Relaxed structures: MgAg

In MgAg, every Ag atom was replaced by Sc, Au or Tl. Each began in the structure of MgAg, and the atoms and the lattice relaxed within its symmetry.

MgSc (Pm-3m), held on the lattice of MgAg, relaxed in r2SCAN (VASP):
{"group": "Pm-3m", "cell": {"a": 3.3}, "sites": [["Mg", "1b", 0.5, 0.5, 0.5], ["Sc", "1a", 0, 0, 0]]}
